Computed properties of KGdCo2O6 (P4/mmm)

This crystal was derived from KLaCo2O6 (P4/m; itself made from SrCoO3 by substitution) by replacing La by Gd.

Method
PBEsol: plane-wave DFT (VASP), gave the structure
MACE-MPA-0: machine-learned potential, relaxed for itself

Computing times, on virtual CPUs of a shared server
Method | k-points | One run
PBEsol (VASP) | 6×6×9 | 2.9 min on 8 CPUs
MACE-MPA-0 | n/a | under 1 s on 1 CPU
One run is the wall time to compute the 10-atom cell from scratch, at fixed geometry with those k-points, plus any analysis of its bands, orbitals and charges, which differs between methods.

A machine-learned potential finds that this structure, once disturbed, distorts and gains at least 26 meV per atom. The density of states is a broadened average over interpolated bands, and can be 20% or more from the value at the Fermi level itself. PBEsol often misses the gap of magnetic compounds like this one. PBEsol: Without U the 4f levels lie too near the Fermi level. The spins were started parallel, and another order may lie lower.

Properties
Property | PBEsol | MACE-MPA-0
Formation energy (eV/atom) | −1.676 | n/a
Spin moment per atom (μB) | 1.11 | n/a
Volume per atom (Å³) | 10.48 | 11.10
Bulk modulus (GPa) | n/a | 145
Density of states at E_F (states/eV per atom) | 0.70 | n/a

It has no band gap in PBEsol, and the states at the Fermi level are mainly Co d and O p.

Stability
At 0 K, MACE-MPA-0 finds it unstable, with imaginary vibration at the zone centre (down to 60i cm⁻¹).

Structure
The crystal is tetragonal (P4/mmm). Its primitive cell in POSCAR format:
KGdCo2O6
1.0
5.3935 0 0
0 5.3935 0
0 0 3.6026
O K Co Gd
6 1 2 1
Direct
0.2253 0.7747 0
0.7747 0.2253 0
0.2253 0.2253 0
0.7747 0.7747 0
0 0.5 0.5
0.5 0 0.5
0.5 0.5 0.5
0.5 0 0
0 0.5 0
0 0 0.5